Trigonal ZrTi4Te10 from first principles

ZrTi4Te10 was built from ZrTi4S10 (P-3m1; itself made from HfTi4Se10 by substitution) by replacing S by Te.

Structure relaxed by r2SCAN+D3(BJ) in our DFT code. Also run on that structure: r2SCAN-L (VASP) and LDA (GPAW). Relaxed separately: rVV10 (our DFT code).

Computing times, on virtual CPUs of a shared AMD EPYC server
Method | k-points | One run
r2SCAN+D3(BJ) (our DFT code) | 9×9×1 | 64 s on 1 CPU
rVV10 (our DFT code) | 9×9×1 | 53 s on 1 CPU
LDA (GPAW) | 9×9×1 | not given
r2SCAN (VASP) | 9×9×1 | not given
r2SCAN-L (VASP) | 9×9×1 | not given
HISS (our DFT code) | 5×5×1 | 89 s on 4 CPUs
HSE06+D3(BJ) (VASP) | 5×5×1 | not given
One run is the wall time to compute the 15-atom cell from scratch, at fixed geometry with those k-points, plus any analysis of its bands, orbitals and charges, which differs between methods.

r2SCAN-L is an orbital-free form of r2SCAN, which takes the density's Laplacian in place of the kinetic energy density. The density of states is a broadened average over interpolated bands, and can be 20% or more from the value at the Fermi level itself.

The crystal is trigonal, P-3m1 (No. 164), with a = 3.822 Å, c = 32.792 Å. Its sites are Te 2d (2/3, 1/3, 0.2457), 2d (2/3, 1/3, 0.0479), 2d (1/3, 2/3, 0.1498), 2d (1/3, 2/3, 0.3477), 2d (2/3, 1/3, 0.4438); Ti 2c (0, 0, 0.2967), 2c (0, 0, 0.0989); Zr 1b (0, 0, 1/2).

At 0 K, rVV10 finds no imaginary vibration at the zone centre.

Property | Method and value
Formation energy (eV/atom) | r2SCAN+D3(BJ) gives −0.868, rVV10 gives −0.682
Volume per atom (Å³) | r2SCAN+D3(BJ) gives 27.66, rVV10 gives 28.58
Bulk modulus (GPa) | r2SCAN+D3(BJ) gives 32, rVV10 gives 34
Density of states within 0.4 eV of E_F (states/eV per atom) | r2SCAN+D3(BJ) gives 0.45, rVV10 gives 0.55, r2SCAN-L gives 0.50, LDA gives 0.54
Shear modulus (GPa) | r2SCAN+D3(BJ) gives 22, rVV10 gives 20
Highest phonon at Γ (cm⁻¹) | rVV10 gives 256

It has no band gap in r2SCAN+D3(BJ), and the states at the Fermi level are mainly Ti d and Te p.